Relaxed structures: Mn5Al8

In Mn5Al8, one Al atom in 16 (next to 8 Al and 3 Mn) was replaced by Si or Zn. All runs used one cell of 26 atoms, in which the atoms and the lattice relaxed.

Si substituting for Al (next to 8 Al and 3 Mn) in Mn5Al8 (R3m), 1 in 16, spin-polarized, relaxed in PBEsol:
26
Lattice="-0.0064 0.0037 -7.539 -6.2334 -3.6476 -2.5165 0.0422 7.2221 -2.5165" pbc="T T T"
Mn -6.203 2.076 -10.918
Mn -4.9 4.334 -10.918
Al -3.973 2.294 -9.656
Al -3.912 -0.64 -8.915
Al -1.402 3.708 -8.915
Al -6.2 1.006 -8.562
Al -3.971 4.866 -8.562
Mn -2.148 1.24 -8.37
Mn -0.009 0.005 -7.525
Mn -2.12 -1.22 -7.158
Mn -0.004 2.446 -7.158
Al -4.842 2.795 -6.941
Al -3.783 0.489 -6.444
Al -2.315 3.032 -6.444
Mn -1.353 0.781 -5.835
Mn -6.203 1.087 -5.796
Mn -4.043 4.829 -5.796
Al -2.25 -1.291 -4.583
Mn -4.002 2.311 -4.646
Al -0.007 2.594 -4.583
Al -6.223 -2.063 -4.456
Al -1.325 6.42 -4.456
Al -0.004 0.002 -4.042
Al -4.77 0.035 -3.896
Al -2.416 4.114 -3.896
Si -2.199 1.27 -3.526

Zn substituting for Al (next to 8 Al and 3 Mn) in Mn5Al8 (R3m), 1 in 16, spin-polarized, relaxed in PBEsol:
26
Lattice="-0.0142 0.0082 -7.6775 -6.214 -3.6061 -2.5668 0.016 7.1846 -2.5668" pbc="T T T"
Mn -6.202 2.074 -11.125
Mn -4.897 4.334 -11.125
Al -3.952 2.282 -9.845
Al -3.911 -0.593 -9.061
Al -1.442 3.684 -9.061
Al -6.21 1.036 -8.745
Al -4.002 4.86 -8.745
Mn -2.162 1.248 -8.412
Mn -0.019 0.011 -7.678
Mn -2.122 -1.218 -7.3
Mn -0.006 2.447 -7.3
Al -4.853 2.802 -7.121
Al -3.782 0.493 -6.525
Al -2.318 3.029 -6.525
Mn -1.312 0.757 -6.03
Mn -6.199 1.101 -5.898
Mn -4.053 4.818 -5.898
Mn -4.119 2.378 -4.77
Al -2.255 -1.269 -4.699
Al -0.029 2.587 -4.699
Al -0.016 0.009 -4.144
Al -4.745 0.054 -3.953
Al -2.419 4.082 -3.953
Zn -2.171 1.253 -3.584
Al -1.367 -0.773 -1.965
Al -0.014 1.571 -1.965
